Relaxed structures: Na3TeF

In Na3TeF, every Na atom was replaced by K, Rb or Cs. Each began in the structure of Na3TeF, and the atoms and the lattice relaxed within its symmetry.

Na3TeF (Pm-3m), relaxed in r2SCAN (VASP):
{"group": "Pm-3m", "cell": {"a": 4.658}, "sites": [["F", "1b", 0.5, 0.5, 0.5], ["Na", "3c", 0, 0.5, 0.5], ["Te", "1a", 0, 0, 0]]}

Na3TeF (Pm-3m), relaxed in AM05 (Quantum ESPRESSO):
{"group": "Pm-3m", "cell": {"a": 4.714}, "sites": [["F", "1b", 0.5, 0.5, 0.5], ["Na", "3c", 0, 0.5, 0.5], ["Te", "1a", 0, 0, 0]]}

Na3TeF (Pm-3m), relaxed in r2SCAN+D4 (VASP):
{"group": "Pm-3m", "cell": {"a": 4.646}, "sites": [["F", "1b", 0.5, 0.5, 0.5], ["Na", "3c", 0, 0.5, 0.5], ["Te", "1a", 0, 0, 0]]}

K3TeF (Pm-3m), relaxed in r2SCAN (VASP):
{"group": "Pm-3m", "cell": {"a": 5.256}, "sites": [["F", "1b", 0.5, 0.5, 0.5], ["K", "3c", 0, 0.5, 0.5], ["Te", "1a", 0, 0, 0]]}

K3TeF (Pm-3m), relaxed in AM05 (Quantum ESPRESSO):
{"group": "Pm-3m", "cell": {"a": 5.268}, "sites": [["F", "1b", 0.5, 0.5, 0.5], ["K", "3c", 0, 0.5, 0.5], ["Te", "1a", 0, 0, 0]]}

K3TeF (Pm-3m), relaxed in HSE06 (VASP):
{"group": "Pm-3m", "cell": {"a": 5.29}, "sites": [["F", "1b", 0.5, 0.5, 0.5], ["K", "3c", 0, 0.5, 0.5], ["Te", "1a", 0, 0, 0]]}

Rb3TeF (Pm-3m), relaxed in r2SCAN (VASP):
{"group": "Pm-3m", "cell": {"a": 5.526}, "sites": [["F", "1b", 0.5, 0.5, 0.5], ["Rb", "3c", 0, 0.5, 0.5], ["Te", "1a", 0, 0, 0]]}

Rb3TeF (Pm-3m), relaxed in AM05 (Quantum ESPRESSO):
{"group": "Pm-3m", "cell": {"a": 5.548}, "sites": [["F", "1b", 0.5, 0.5, 0.5], ["Rb", "3c", 0, 0.5, 0.5], ["Te", "1a", 0, 0, 0]]}

Rb3TeF (Pm-3m), relaxed in r2SCAN+D4 (VASP):
{"group": "Pm-3m", "cell": {"a": 5.508}, "sites": [["F", "1b", 0.5, 0.5, 0.5], ["Rb", "3c", 0, 0.5, 0.5], ["Te", "1a", 0, 0, 0]]}

Cs3TeF (Pm-3m), relaxed in r2SCAN (VASP):
{"group": "Pm-3m", "cell": {"a": 5.849}, "sites": [["Cs", "3c", 0, 0.5, 0.5], ["F", "1b", 0.5, 0.5, 0.5], ["Te", "1a", 0, 0, 0]]}

Cs3TeF (Pm-3m), relaxed in PBEsol (VASP):
{"group": "Pm-3m", "cell": {"a": 5.76}, "sites": [["Cs", "3c", 0, 0.5, 0.5], ["F", "1b", 0.5, 0.5, 0.5], ["Te", "1a", 0, 0, 0]]}

Cs3TeF (Pm-3m), relaxed in AM05 (Quantum ESPRESSO):
{"group": "Pm-3m", "cell": {"a": 5.842}, "sites": [["Cs", "3c", 0, 0.5, 0.5], ["F", "1b", 0.5, 0.5, 0.5], ["Te", "1a", 0, 0, 0]]}

Cs3TeF (Pm-3m), relaxed in HSE06 (VASP):
{"group": "Pm-3m", "cell": {"a": 5.872}, "sites": [["Cs", "3c", 0, 0.5, 0.5], ["F", "1b", 0.5, 0.5, 0.5], ["Te", "1a", 0, 0, 0]]}
